Relaxed structures: Nb3Au2

In Nb3Au2, one Au atom in 10 was replaced by Ga, Sn or Sb. All runs used one cell of 25 atoms, in which the atoms and the lattice relaxed.

Nb3Au2 (I4/mmm), relaxed in SG4 (VASP):
{"group": "I4/mmm", "cell": {"a": 3.369, "c": 15.158}, "sites": [["Au", "4e", 0, 0, 0.1998], ["Nb", "2a", 0, 0, 0], ["Nb", "4e", 0, 0, 0.3996]]}

Ga substituting for Au in Nb3Au2 (I4/mmm), 1 in 10, relaxed in r2SCAN (our DFT code):
{"group": "I4", "cell": {"a": 7.601, "c": 15.238}, "sites": [["Au", "2a", 0, 0, 0.9977], ["Au", "8c", 0.0963, 0.3001, 0.1001], ["Au", "8c", 0.0989, 0.2918, 0.5016], ["Ga", "2a", 0, 0, 0.6024], ["Nb", "2a", 0, 0, 0.1995], ["Nb", "2a", 0, 0, 0.3971], ["Nb", "2a", 0, 0, 0.7962], ["Nb", "8c", 0.0972, 0.3021, 0.9006], ["Nb", "8c", 0.0997, 0.3001, 0.3001], ["Nb", "8c", 0.1009, 0.3005, 0.6993]]}

Ga substituting for Au in Nb3Au2 (I4/mmm), 1 in 10, relaxed in PBEsol (our DFT code):
{"group": "I4", "cell": {"a": 7.539, "c": 15.117}, "sites": [["Au", "2a", 0, 0, 0.9982], ["Au", "8c", 0.0966, 0.3003, 0.0999], ["Au", "8c", 0.0989, 0.2921, 0.5017], ["Ga", "2a", 0, 0, 0.6018], ["Nb", "2a", 0, 0, 0.1993], ["Nb", "2a", 0, 0, 0.3968], ["Nb", "2a", 0, 0, 0.7967], ["Nb", "8c", 0.0975, 0.3018, 0.9006], ["Nb", "8c", 0.0997, 0.3001, 0.3001], ["Nb", "8c", 0.1008, 0.3004, 0.6995]]}

Ga substituting for Au in Nb3Au2 (I4/mmm), 1 in 10, relaxed in SG4 (VASP):
{"group": "I4", "cell": {"a": 7.531, "c": 15.103}, "sites": [["Au", "2a", 0, 0, 0.9984], ["Au", "8c", 0.0966, 0.3002, 0.0997], ["Au", "8c", 0.099, 0.2924, 0.5018], ["Ga", "2a", 0, 0, 0.6015], ["Nb", "2a", 0, 0, 0.1991], ["Nb", "2a", 0, 0, 0.3971], ["Nb", "2a", 0, 0, 0.7966], ["Nb", "8c", 0.0976, 0.3017, 0.901], ["Nb", "8c", 0.0997, 0.3001, 0.3001], ["Nb", "8c", 0.1009, 0.3005, 0.6993]]}

Ga substituting for Au in Nb3Au2 (I4/mmm), 1 in 10, relaxed in r2SCAN+SOC (our DFT code):
{"group": "I4", "cell": {"a": 7.599, "c": 15.199}, "sites": [["Au", "2a", 0, 0, 0.9979], ["Au", "8c", 0.0968, 0.3002, 0.0999], ["Au", "8c", 0.0988, 0.2922, 0.5018], ["Ga", "2a", 0, 0, 0.6018], ["Nb", "2a", 0, 0, 0.1988], ["Nb", "2a", 0, 0, 0.3977], ["Nb", "2a", 0, 0, 0.7959], ["Nb", "8c", 0.0974, 0.3019, 0.9013], ["Nb", "8c", 0.0996, 0.3, 0.3002], ["Nb", "8c", 0.101, 0.3008, 0.6988]]}

Ga substituting for Au in Nb3Au2 (I4/mmm), 1 in 10, relaxed in HSE06 (our DFT code):
{"group": "I4", "cell": {"a": 7.565, "c": 15.247}, "sites": [["Au", "2a", 0, 0, 0.9976], ["Au", "8c", 0.0964, 0.3002, 0.1001], ["Au", "8c", 0.0989, 0.2916, 0.5016], ["Ga", "2a", 0, 0, 0.6028], ["Nb", "2a", 0, 0, 0.2003], ["Nb", "2a", 0, 0, 0.396], ["Nb", "2a", 0, 0, 0.796], ["Nb", "8c", 0.0973, 0.3022, 0.8999], ["Nb", "8c", 0.0997, 0.3, 0.3001], ["Nb", "8c", 0.101, 0.301, 0.7001]]}

Sn substituting for Au in Nb3Au2 (I4/mmm), 1 in 10, relaxed in r2SCAN (our DFT code):
{"group": "I4", "cell": {"a": 7.627, "c": 15.353}, "sites": [["Au", "2a", 0, 0, 0.9979], ["Au", "8c", 0.0989, 0.2974, 0.1009], ["Au", "8c", 0.101, 0.3046, 0.4993], ["Nb", "2a", 0, 0, 0.2002], ["Nb", "2a", 0, 0, 0.3966], ["Nb", "2a", 0, 0, 0.7978], ["Nb", "8c", 0.0991, 0.2995, 0.3004], ["Nb", "8c", 0.0998, 0.2995, 0.8999], ["Nb", "8c", 0.1016, 0.3069, 0.7017], ["Sn", "2a", 0, 0, 0.5986]]}

Sn substituting for Au in Nb3Au2 (I4/mmm), 1 in 10, relaxed in PBEsol (our DFT code):
{"group": "I4", "cell": {"a": 7.567, "c": 15.211}, "sites": [["Au", "2a", 0, 0, 0.9984], ["Au", "8c", 0.0992, 0.2975, 0.1006], ["Au", "8c", 0.1008, 0.3046, 0.4996], ["Nb", "2a", 0, 0, 0.2], ["Nb", "2a", 0, 0, 0.3965], ["Nb", "2a", 0, 0, 0.7981], ["Nb", "8c", 0.0992, 0.2996, 0.3004], ["Nb", "8c", 0.1001, 0.2995, 0.9001], ["Nb", "8c", 0.1016, 0.3066, 0.7016], ["Sn", "2a", 0, 0, 0.5983]]}

Sn substituting for Au in Nb3Au2 (I4/mmm), 1 in 10, relaxed in SG4 (VASP):
{"group": "I4", "cell": {"a": 7.558, "c": 15.197}, "sites": [["Au", "2a", 0, 0, 0.3986], ["Au", "8c", 0.0995, 0.2974, 0.5003], ["Au", "8c", 0.1007, 0.3048, 0.8998], ["Nb", "2a", 0, 0, 0.1979], ["Nb", "2a", 0, 0, 0.5997], ["Nb", "2a", 0, 0, 0.7969], ["Nb", "8c", 0.0992, 0.2996, 0.7004], ["Nb", "8c", 0.1002, 0.2994, 0.3004], ["Nb", "8c", 0.1016, 0.3068, 0.1013], ["Sn", "2a", 0, 0, 0.9981]]}

Sn substituting for Au in Nb3Au2 (I4/mmm), 1 in 10, relaxed in r2SCAN+SOC (our DFT code):
{"group": "I4", "cell": {"a": 7.625, "c": 15.307}, "sites": [["Au", "2a", 0, 0, 0.9981], ["Au", "8c", 0.0991, 0.2974, 0.1006], ["Au", "8c", 0.1011, 0.3049, 0.4996], ["Nb", "2a", 0, 0, 0.1994], ["Nb", "2a", 0, 0, 0.3973], ["Nb", "2a", 0, 0, 0.7975], ["Nb", "8c", 0.0992, 0.2996, 0.3004], ["Nb", "8c", 0.0999, 0.2996, 0.9007], ["Nb", "8c", 0.1019, 0.3069, 0.701], ["Sn", "2a", 0, 0, 0.5981]]}

Sn substituting for Au in Nb3Au2 (I4/mmm), 1 in 10, relaxed in HSE06 (our DFT code):
{"group": "I4", "cell": {"a": 7.584, "c": 15.388}, "sites": [["Au", "2a", 0, 0, 0.9979], ["Au", "8c", 0.0987, 0.2975, 0.1009], ["Au", "8c", 0.1009, 0.304, 0.4993], ["Nb", "2a", 0, 0, 0.201], ["Nb", "2a", 0, 0, 0.3957], ["Nb", "2a", 0, 0, 0.7978], ["Nb", "8c", 0.0992, 0.2994, 0.3004], ["Nb", "8c", 0.0994, 0.2994, 0.899], ["Nb", "8c", 0.1016, 0.3072, 0.7025], ["Sn", "2a", 0, 0, 0.5992]]}

Sb substituting for Au in Nb3Au2 (I4/mmm), 1 in 10, relaxed in r2SCAN (our DFT code):
{"group": "I4", "cell": {"a": 7.637, "c": 15.36}, "sites": [["Au", "2a", 0, 0, 0.9971], ["Au", "8c", 0.0968, 0.2958, 0.1009], ["Au", "8c", 0.1022, 0.3075, 0.4988], ["Nb", "2a", 0, 0, 0.2009], ["Nb", "2a", 0, 0, 0.3972], ["Nb", "2a", 0, 0, 0.7988], ["Nb", "8c", 0.0988, 0.2999, 0.8996], ["Nb", "8c", 0.0988, 0.2992, 0.3004], ["Nb", "8c", 0.1013, 0.306, 0.7014], ["Sb", "2a", 0, 0, 0.6019]]}

Sb substituting for Au in Nb3Au2 (I4/mmm), 1 in 10, relaxed in PBEsol (our DFT code):
{"group": "I4", "cell": {"a": 7.578, "c": 15.201}, "sites": [["Au", "2a", 0, 0, 0.9976], ["Au", "8c", 0.0979, 0.2959, 0.1006], ["Au", "8c", 0.1017, 0.3076, 0.4992], ["Nb", "2a", 0, 0, 0.2007], ["Nb", "2a", 0, 0, 0.3975], ["Nb", "2a", 0, 0, 0.7988], ["Nb", "8c", 0.0989, 0.2993, 0.3004], ["Nb", "8c", 0.0996, 0.2997, 0.8997], ["Nb", "8c", 0.1014, 0.3059, 0.7013], ["Sb", "2a", 0, 0, 0.6009]]}

Sb substituting for Au in Nb3Au2 (I4/mmm), 1 in 10, relaxed in SG4 (VASP):
{"group": "I4", "cell": {"a": 7.568, "c": 15.188}, "sites": [["Au", "2a", 0, 0, 0.9979], ["Au", "8c", 0.098, 0.296, 0.1003], ["Au", "8c", 0.1016, 0.3073, 0.4995], ["Nb", "2a", 0, 0, 0.2003], ["Nb", "2a", 0, 0, 0.3977], ["Nb", "2a", 0, 0, 0.7986], ["Nb", "8c", 0.0989, 0.2993, 0.3004], ["Nb", "8c", 0.0995, 0.2997, 0.9001], ["Nb", "8c", 0.1013, 0.3059, 0.701], ["Sb", "2a", 0, 0, 0.6006]]}

Sb substituting for Au in Nb3Au2 (I4/mmm), 1 in 10, relaxed in r2SCAN+SOC (our DFT code):
{"group": "I4", "cell": {"a": 7.637, "c": 15.305}, "sites": [["Au", "2a", 0, 0, 0.9973], ["Au", "8c", 0.0974, 0.2955, 0.1006], ["Au", "8c", 0.1022, 0.3084, 0.4992], ["Nb", "2a", 0, 0, 0.2002], ["Nb", "2a", 0, 0, 0.3983], ["Nb", "2a", 0, 0, 0.7983], ["Nb", "8c", 0.0988, 0.2992, 0.3004], ["Nb", "8c", 0.0992, 0.2997, 0.9004], ["Nb", "8c", 0.1015, 0.3064, 0.7006], ["Sb", "2a", 0, 0, 0.601]]}

Sb substituting for Au in Nb3Au2 (I4/mmm), 1 in 10, relaxed in HSE06 (our DFT code):
{"group": "I4", "cell": {"a": 7.591, "c": 15.398}, "sites": [["Au", "2a", 0, 0, 0.3971], ["Au", "8c", 0.0966, 0.2954, 0.501], ["Au", "8c", 0.1018, 0.3071, 0.899], ["Nb", "2a", 0, 0, 0.1984], ["Nb", "2a", 0, 0, 0.6018], ["Nb", "2a", 0, 0, 0.7963], ["Nb", "8c", 0.0984, 0.2994, 0.2986], ["Nb", "8c", 0.0988, 0.2992, 0.7004], ["Nb", "8c", 0.1009, 0.3064, 0.1022], ["Sb", "2a", 0, 0, 0.0015]]}
